Relaxed structures: La2Zn4InGa3

One point defect at a time was put into La2Zn4InGa3: Zn vacancy (site 1 of 3); Zn interstitial; N interstitial. The perfect cell has 30 atoms. Its lattice was held, and the atoms relaxed.

La2Zn4InGa3 (P-4m2), relaxed in r2SCAN:
{"group": "P-4m2", "cell": {"a": 4.346, "c": 10.724}, "sites": [["Ga", "1d", 0, 0, 0.5], ["Ga", "2g", 0, 0.5, 0.1269], ["In", "1c", 0.5, 0.5, 0.5], ["La", "2g", 0, 0.5, 0.7619], ["Zn", "1a", 0, 0, 0], ["Zn", "1b", 0.5, 0.5, 0], ["Zn", "2g", 0, 0.5, 0.3555]]}

La2Zn4InGa3 (P-4m2), relaxed in PBEsol:
{"group": "P-4m2", "cell": {"a": 4.304, "c": 10.63}, "sites": [["Ga", "1d", 0, 0, 0.5], ["Ga", "2g", 0, 0.5, 0.1269], ["In", "1c", 0.5, 0.5, 0.5], ["La", "2g", 0, 0.5, 0.7617], ["Zn", "1a", 0, 0, 0], ["Zn", "1b", 0.5, 0.5, 0], ["Zn", "2g", 0, 0.5, 0.3549]]}

A neutral Zn vacancy (site 1 of 3) in La2Zn4InGa3 (P-4m2), 30-atom cell, relaxed in r2SCAN:
{"group": "C222", "cell": {"a": 6.147, "b": 18.44, "c": 10.724}, "sites": [["Ga", "2d", 0, 0, 0.5], ["Ga", "4h", 0, 0.3344, 0.5], ["Ga", "4k", 0.25, 0.25, 0.1283], ["Ga", "8l", 0.2438, 0.0821, 0.8822], ["In", "2c", 0, 0.5, 0.5], ["In", "4h", 0, 0.1645, 0.5], ["La", "4k", 0.25, 0.25, 0.7616], ["La", "8l", 0.2488, 0.4162, 0.2335], ["Zn", "2b", 0, 0.5, 0], ["Zn", "4g", 0, 0.1676, 0], ["Zn", "4g", 0, 0.3315, 0], ["Zn", "4k", 0.25, 0.25, 0.3576], ["Zn", "8l", 0.248, 0.0821, 0.6504]]}

A neutral Zn vacancy (site 1 of 3) in La2Zn4InGa3 (P-4m2), 30-atom cell, relaxed in PBEsol:
{"group": "C222", "cell": {"a": 6.086, "b": 18.259, "c": 10.63}, "sites": [["Ga", "2d", 0, 0, 0.5], ["Ga", "4h", 0, 0.3346, 0.5], ["Ga", "4k", 0.25, 0.25, 0.1284], ["Ga", "8l", 0.2345, 0.0793, 0.8844], ["In", "2c", 0, 0.5, 0.5], ["In", "4h", 0, 0.1643, 0.5], ["La", "4k", 0.25, 0.25, 0.7615], ["La", "8l", 0.2467, 0.4157, 0.2353], ["Zn", "2b", 0, 0.5, 0], ["Zn", "4g", 0, 0.1685, 0], ["Zn", "4g", 0, 0.333, 0], ["Zn", "4k", 0.25, 0.25, 0.3575], ["Zn", "8l", 0.2475, 0.082, 0.652]]}

A neutral Zn interstitial in La2Zn4InGa3 (P-4m2), 30-atom cell, relaxed in r2SCAN:
31
Lattice="4.3463 4.3463 0 -8.6925 4.3463 0 0 0 10.7237" pbc="T T T"
Ga -2.283 4.415 1.264
Ga 2.142 4.418 1.264
Ga -6.59 4.416 1.43
La -4.416 6.59 2.204
La -0.138 2.404 2.403
La -0.002 6.429 2.403
Zn -2.357 4.445 3.735
Zn 2.217 4.388 3.735
Zn -7.743 4.44 3.766
Zn -5.436 4.393 3.766
Ga -0.07 4.416 5.221
In -2.243 2.243 5.296
In 2.118 2.167 5.275
In -2.258 6.665 5.275
Ga -4.141 4.405 5.739
Ga 4.001 4.427 5.739
Zn -0.054 2.375 6.865
Zn -0.087 6.458 6.865
Zn -4.416 6.59 6.989
La -6.59 4.416 8.1
La -2.225 4.417 8.181
La 2.084 4.416 8.181
Ga -4.413 2.232 9.291
Ga -0.073 2.254 9.291
Ga -4.416 6.59 9.402
Zn -0.027 0.134 10.631
Zn -2.243 2.243 10.644
Zn -4.46 4.352 10.631
Zn -0.07 4.416 10.641
Zn 2.038 2.182 10.684
Zn -2.178 6.651 10.684

A neutral Zn interstitial in La2Zn4InGa3 (P-4m2), 30-atom cell, relaxed in PBEsol:
31
Lattice="4.3036 4.3036 0 -8.6072 4.3036 0 0 0 10.6295" pbc="T T T"
Ga -2.267 4.372 1.243
Ga 2.128 4.374 1.243
Ga -6.525 4.373 1.426
La -4.373 6.525 2.177
La -0.134 2.392 2.389
La -0.005 6.354 2.389
Zn -5.362 4.35 3.731
Zn 2.237 4.342 3.692
Zn -7.688 4.396 3.731
Zn -2.376 4.404 3.692
Ga -0.069 4.373 5.132
In 2.109 2.139 5.222
In -2.221 2.221 5.242
In -2.247 6.607 5.222
Ga -4.11 4.348 5.732
Ga 3.972 4.398 5.732
Zn -0.046 2.388 6.8
Zn -0.093 6.358 6.8
Zn -4.373 6.525 6.944
La -6.525 4.373 8.026
La -2.206 4.371 8.112
La 2.067 4.375 8.112
Ga -4.366 2.209 9.2
Ga -0.076 2.233 9.2
Ga -4.373 6.525 9.334
Zn -0.012 0.141 10.54
Zn -2.221 2.221 10.548
Zn -4.43 4.301 10.54
Zn -0.069 4.373 10.547
Zn 2.012 2.156 10.588
Zn -2.15 6.59 10.588

A neutral N interstitial in La2Zn4InGa3 (P-4m2), 30-atom cell, relaxed in r2SCAN:
31
Lattice="4.3463 4.3463 0 -8.6925 4.3463 0 0 0 10.7237" pbc="T T T"
Ga -6.586 4.426 1.337
Ga -2.247 4.406 1.337
Ga 2.103 4.416 1.331
La -4.409 2.233 2.481
La -0.07 2.243 2.498
La -4.423 6.6 2.481
Zn 2.103 4.416 3.748
Zn -6.655 4.433 3.765
Zn -2.178 4.4 3.765
Ga -4.416 4.416 5
Ga -0.085 0.089 5.3
In -2.268 2.201 5.287
In 2.128 2.285 5.287
Ga -0.055 4.397 5.3
In -2.243 6.59 5.267
Zn -0.07 2.243 6.842
Zn -4.42 2.249 6.943
N -4.416 4.416 6.931
Zn -4.413 6.584 6.943
La -6.493 4.406 8.067
La -2.34 4.427 8.067
La 2.103 4.416 8.091
Ga -0.07 2.243 9.284
Ga -0.061 6.512 9.42
Ga -4.425 6.667 9.42
Zn -0.075 0.138 10.709
Zn -2.198 2.248 10.688
Zn 2.058 2.239 10.688
Zn -0.065 4.349 10.709
Zn -4.416 4.416 10.685
Zn -2.243 6.59 10.717

A neutral N interstitial in La2Zn4InGa3 (P-4m2), 30-atom cell, relaxed in PBEsol:
31
Lattice="4.3036 4.3036 0 -8.6072 4.3036 0 0 0 10.6295" pbc="T T T"
Ga -6.52 4.383 1.319
Ga -2.226 4.363 1.319
Ga 2.082 4.373 1.323
La -4.365 2.214 2.465
La -0.069 2.221 2.486
La -4.381 6.532 2.465
Zn -6.6 4.385 3.721
Zn -2.146 4.361 3.721
Zn 2.082 4.373 3.716
Ga -4.373 4.373 4.945
In -2.249 2.19 5.242
In 2.11 2.253 5.242
In -2.221 6.525 5.225
Ga -0.087 0.084 5.258
Ga -0.052 4.358 5.258
Zn -0.069 2.221 6.779
Zn -4.379 2.223 6.882
N -4.373 4.373 6.886
Zn -4.367 6.523 6.882
La -6.44 4.362 8.002
La -2.306 4.384 8.002
La 2.082 4.373 8.015
Ga -0.069 2.221 9.195
Ga -0.057 6.449 9.333
Ga -4.385 6.601 9.333
Zn -0.077 0.139 10.618
Zn -2.174 2.221 10.595
Zn 2.035 2.221 10.595
Zn -0.062 4.303 10.618
Zn -4.373 4.373 10.586
Zn -2.221 6.525 10.621
